Sr2Ni4Mg3Zn3 (Cmmm)

Sr2Ni4Mg3Zn3 was modelled from SrNi2Zn3 (P6/mmm) by replacing 50% of the Zn by Mg in an ordered pattern.

Our DFT code relaxed the cell in r2SCAN, with our DFT code's soft PAW datasets, plane waves to 500 eV, Gaussian smearing of 0.1 eV. A copy was also relaxed with the hybrid HSE06 (our DFT code) and PBEsol (our DFT code).

Computing times, on virtual CPUs of a shared AMD EPYC server
Method | k-points | One run
r2SCAN (our DFT code) | 7×7×5 | 1.8 min on 1 CPU
r2SCAN (VASP) | 7×7×5 | not given
PBEsol (our DFT code) | 7×7×5 | 64 s on 1 CPU
r2SCAN (our DFT code, second run) | 7×7×5 | 1.9 min on 2 CPUs
r2SCAN-L (VASP) | 7×7×5 | not given
HSE06 (our DFT code) | 7×7×5 | 68 s on 12 CPUs
One run is the wall time to compute the 12-atom cell from scratch, at fixed geometry with those k-points, plus any analysis of its bands, orbitals and charges, which differs between methods.

A machine-learned potential finds that this structure, once disturbed, distorts and gains at least 6 meV per atom. The properties listed below are for a state with no moment on Ni. HSE06 tends to make a metal's bands too wide and its moments too large, so a GGA is often nearer to measurement. The density of states is a broadened average over interpolated bands, and can be 20% or more from the value at the Fermi level itself.

Formation energy (eV/atom): r2SCAN gives −0.093, HSE06 gives −0.119, PBEsol gives −0.112
Volume per atom (Å³): r2SCAN gives 18.15, HSE06 gives 18.57, PBEsol gives 17.75
Bulk modulus (GPa): r2SCAN gives 68, HSE06 gives 62, PBEsol gives 69
Density of states within 0.4 eV of E_F (states/eV per atom): r2SCAN gives 0.49, HSE06 gives 0.40, PBEsol gives 0.51
Shear modulus (GPa): r2SCAN gives 35, HSE06 gives 31, PBEsol gives 37

It has no band gap in r2SCAN. It has none in HSE06 either. BLYP in the program VASP disagrees on the formation energy, giving −0.266 eV/atom.

At 0 K, PBEsol finds it unstable, with imaginary vibration at the zone centre (down to 33i cm⁻¹).

{"space_group": "Cmmm (No. 65)", "abc_angstrom": [5.673, 9.662, 7.946], "angles": [90, 90, 90], "sites": [["Ni", "8n", 0, 0.3318, 0.257], ["Mg", "4e", 0.25, 0.25, 0], ["Zn", "4f", 0.25, 0.25, 0.5], ["Zn", "2b", 0, 0.5, 0], ["Mg", "2c", 0, 0.5, 0.5], ["Sr", "4k", 0, 0, 0.2566]]}